Computed properties of Cs2LiSb (Cmcm)

Cs2LiSb was built from K2LiBi (Cmcm) by replacing Bi by Sb, then replacing K by Cs.

How was it computed?
We optimised the atoms and lattice with plane-wave HSE06 in VASP, keeping the symmetry. We then ran mBJ (VASP) on the result. For comparison we relaxed it with r2SCAN (VASP) and the machine-learned potential PET-MAD-S 1.6.

Computing times, on virtual CPUs of a shared AMD EPYC server
Method | k-points | One run
HSE06 (VASP) | 3×3×3 | not given
r2SCAN (VASP) | 4×4×4 | not given
mBJ (VASP) | 4×4×4 | not given
TASK (GPAW) | 4×4×4 | 9.3 min on 4 CPUs
r2SCANh (VASP) | 2×2×3 | not given
PET-MAD-S 1.6 | n/a | under 1 s on 1 CPU
One run is the wall time to compute the 8-atom cell from scratch, at fixed geometry with those k-points, plus any analysis of its bands, orbitals and charges, which differs between methods. Semilocal runs correct the energies, forces and stresses of HSE06 (VASP) for a coarse k-mesh, and a single run's time leaves them out.

Spin-orbit coupling is left out of the properties listed below, though the crystal holds Sb. The HSE06 k-mesh is coarse, which can put its gap about 0.05 eV off.

What does the calculation predict?
Property | Method and value
Band gap (eV) | HSE06 gives 1.47, r2SCAN gives 1.34, mBJ gives 1.81
Formation energy (eV/atom) | HSE06 gives −0.535, r2SCAN gives −0.623, PET-MAD-S 1.6 gives −0.597
Volume per atom (Å³) | HSE06 gives 44.06, r2SCAN gives 44.04, PET-MAD-S 1.6 gives 43.51
Bulk modulus (GPa) | PET-MAD-S 1.6 gives 12
Harmonic-mean electron mass (m_e) | r2SCAN gives 0.221

In HSE06 the valence edge is mainly Sb p; the conduction edge is mainly Sb s and Cs s. TASK in the program GPAW disagrees on the band gap, giving 2.60 eV. Local-orbital PBEsol+D3 in the program SIESTA disagrees on the band gap, giving 0.84 eV.

What is known of its stability?
At 0 K, PET-MAD-S 1.6 finds no imaginary vibration in a supercell of 64 atoms.

Where are the atoms?
The crystal is orthorhombic (Cmcm). Its primitive cell in extended XYZ format, in Å:
8
Lattice="5.8609 -4.432 0 5.8609 4.432 0 0 0 6.7856" pbc="T T T"
Li 0 0 0
Li 0 0 3.393
Cs 7.815 -1.244 1.696
Cs 3.907 1.244 5.089
Cs 7.815 1.244 5.089
Cs 3.907 -1.244 1.696
Sb 5.861 2.346 1.696
Sb 5.861 -2.346 5.089